Relaxed structures: Hg2TeO3

In Hg2TeO3, every Hg atom was replaced by Li or Ag. Each began in the structure of Hg2TeO3, and the atoms and the lattice relaxed within its symmetry.

Li2TeO3 (Cmm2), unstable to distortion according to a learned potential, relaxed in PBE+D3(BJ) (VASP):
{"group": "Cmm2", "cell": {"a": 4.17, "b": 10.104, "c": 3.909}, "sites": [["Li", "4e", 0, 0.1664, 0.884], ["O", "2a", 0, 0, 0.6172], ["O", "4e", 0, 0.3536, 0.8727], ["Te", "2b", 0, 0.5, 0.5626]]}

Ag2TeO3 (Pma2), unstable to distortion according to a learned potential, relaxed in r2SCAN+D3(BJ) (VASP):
{"group": "Pma2", "cell": {"a": 10.362, "b": 5.242, "c": 3.215}, "sites": [["Ag", "4d", 0.0945, 0.2961, 0.0514], ["O", "2c", 0.25, 0.4637, 0.5512], ["O", "4d", 0.1165, 0.8027, 0.0537], ["Te", "2c", 0.25, 0.8245, 0.5454]]}

Ag2TeO3 (Pma2), unstable to distortion according to a learned potential, relaxed in PBE+D3(BJ) (VASP):
{"group": "Pma2", "cell": {"a": 10.473, "b": 5.233, "c": 3.244}, "sites": [["Ag", "4d", 0.0935, 0.2949, 0.0573], ["O", "2c", 0.25, 0.4585, 0.548], ["O", "4d", 0.1157, 0.8071, 0.0491], ["Te", "2c", 0.25, 0.8254, 0.5461]]}
